Relaxed structures: Ag2CoGeO4

Biaxial strain was applied to Ag2CoGeO4 in the (10-10) plane. Positive strain is tensile. Indices refer to the conventional cell of the ordered crystal (P-3m1). The atoms and the rest of the lattice relaxed, so that the only stress is the imposed one.

Ag2CoGeO4 (P-3m1), -1% biaxial strain in the (10-10) plane, relaxed in PBE+D3(BJ) (VASP):
{"group": "C2/m", "cell": {"a": 4.965, "b": 2.826, "c": 14.408, "beta": 90.09}, "sites": [["Ag", "4i", 0.167, 0.5, 0.2742], ["Co", "2c", 0, 0, 0.5], ["Ge", "2a", 0, 0, 0], ["O", "4i", 0.1668, 0.5, 0.0693], ["O", "4i", 0.1673, 0.5, 0.4338]]}

Ag2CoGeO4 (P-3m1), +1% biaxial strain in the (10-10) plane, relaxed in PBE+D3(BJ) (VASP):
{"group": "C2/m", "cell": {"a": 4.926, "b": 2.884, "c": 14.699, "beta": 90.1}, "sites": [["Ag", "4i", 0.1669, 0.5, 0.7223], ["Co", "2c", 0, 0, 0.5], ["Ge", "2a", 0, 0, 0], ["O", "4i", 0.1661, 0.5, 0.5645], ["O", "4i", 0.1665, 0.5, 0.9324]]}

Ag2CoGeO4 (P-3m1), +2% biaxial strain in the (10-10) plane, relaxed in PBE+D3(BJ) (VASP):
{"group": "C2/m", "cell": {"a": 4.908, "b": 2.912, "c": 14.844, "beta": 90.19}, "sites": [["Ag", "4i", 0.1661, 0.5, 0.7203], ["Co", "2c", 0, 0, 0.5], ["Ge", "2a", 0, 0, 0], ["O", "4i", 0.1656, 0.5, 0.5637], ["O", "4i", 0.1664, 0.5, 0.9333]]}

Ag2CoGeO4 (P-3m1), +2% biaxial strain in the (10-10) plane, other dimensions held, relaxed in PBE+D3(BJ) (VASP):
{"group": "C2/m", "cell": {"a": 4.945, "b": 2.912, "c": 14.844, "beta": 90.0}, "sites": [["Ag", "4i", 0.1654, 0.5, 0.2801], ["Co", "2c", 0, 0, 0.5], ["Ge", "2a", 0, 0, 0], ["O", "4i", 0.1655, 0.5, 0.4366], ["O", "4i", 0.1671, 0.5, 0.0665]]}
